Computed properties of MgCdHf2O6 (R3)

MgCdHf2O6 was derived from MgCdSn2O6 (R3; itself made from CdSnO3 by substitution) by replacing Sn by Hf.

Method
Quantum ESPRESSO relaxed the cell in PBE, with GBRV 1.5 ultrasoft PBE pseudopotentials, cutoffs of 60 Ry for the orbitals and 480 Ry for the density, and Gaussian smearing of 0.02 eV. That geometry also served for the hybrid HSE06@PBE (GPAW). A copy was also relaxed with the machine-learned potential SevenNet-l3i5+D3(BJ).

Computing times, on virtual CPUs of a shared server
Method | k-points | One run
PBE (Quantum ESPRESSO) | 6×6×6 | 3.7 min on 4 CPUs
r2SCAN (VASP) | 6×6×6 | not given
HSE06@PBE (GPAW) | 3×3×3 | not given
SevenNet-l3i5+D3(BJ) | n/a | 1.5 s on 1 CPU
One run is the wall time to compute the 10-atom cell from scratch, at fixed geometry with those k-points, plus any analysis of its bands, orbitals and charges, which differs between methods.

The HSE06@PBE k-mesh misses a band edge, which was reached by a step of 0.13 eV along the PBE bands.

Properties
Band gap (eV): PBE gives 3.49, HSE06@PBE gives 5.04
Formation energy (eV/atom): PBE gives −2.832, SevenNet-l3i5+D3(BJ) gives −2.915
Volume per atom (Å³): PBE gives 12.59, SevenNet-l3i5+D3(BJ) gives 12.29
Bulk modulus (GPa): SevenNet-l3i5+D3(BJ) gives 145

In PBE the gap is indirect; the valence edge is mainly O p.

Stability
At 0 K, SevenNet-l3i5+D3(BJ) finds no imaginary vibration in a supercell of 80 atoms.

Structure
The crystal is trigonal (R3). Its primitive cell in POSCAR format:
MgCdHf2O6
1.0
2.7349 1.579 4.8608
-2.7349 1.579 4.8608
0 -3.158 4.8608
O Mg Cd Hf
6 1 1 2
Direct
0.4446 0.0166 0.7935
0.2435 0.5544 0.9306
0.9306 0.2435 0.5544
0.0166 0.7935 0.4446
0.7935 0.4446 0.0166
0.5544 0.9306 0.2435
0.6439 0.6439 0.6439
0.3682 0.3682 0.3682
0.1508 0.1508 0.1508
0.8539 0.8539 0.8539